Computed properties of La8Pd2Se2S3O (C2/m)

This crystal was built from La4PdSeS2 (P2/m) by replacing 25% of the S by O in an ordered pattern.

The geometry is from PBEsol (VASP, 520 eV cutoff) under symmetry constraints. Values from the machine-learned potential MACE-MPA-0 follow a separate relaxation.

Computing times, on virtual CPUs of a shared AMD EPYC server
Method | k-points | One run
PBEsol (VASP) | 5×5×5 | 6.1 min on 16 CPUs
MACE-MPA-0 | n/a | under 1 s on 1 CPU
One run is the wall time to compute the 16-atom cell from scratch, at fixed geometry with those k-points, plus any analysis of its bands, orbitals and charges, which differs between methods.

The formation energy's elemental references include the S8 molecule. The density of states is a broadened average over interpolated bands, and can be 20% or more from the value at the Fermi level itself.

data_La8Pd2Se2S3O
_symmetry_space_group_name_H-M 'C2/m'
_symmetry_Int_Tables_number 12
_cell_length_a 14.348
_cell_length_b 8.107
_cell_length_c 8.315
_cell_angle_alpha 90
_cell_angle_beta 124.9
_cell_angle_gamma 90
loop_
_atom_site_label
_atom_site_fract_x
_atom_site_fract_y
_atom_site_fract_z
O1 0 0.5 0
S1 0 0 0
S2 0.25 0.25 0.5
Se1 0 0 0.5
Se2 0 0.5 0.5
Pd1 0.25 0.25 0
La1 0.0064 0.2646 0.2336
La2 0.7409 0 0.2429
La3 0.2463 0 0.2505

Method | Formation energy (eV/atom) | Volume per atom (Å³) | Bulk modulus (GPa) | Density of states within 0.4 eV of E_F (states/eV per atom)
PBEsol | −1.789 | 24.79 | n/a | 0.60
MACE-MPA-0 | −1.787 | 25.80 | 67 | n/a

It has no band gap in PBEsol.

At 0 K, MACE-MPA-0 finds no imaginary vibration at the zone centre. Its PBEsol energy of mixing from La4PdSeS2 and La4PdSeO2 in the P2/m structure is +26 meV/atom.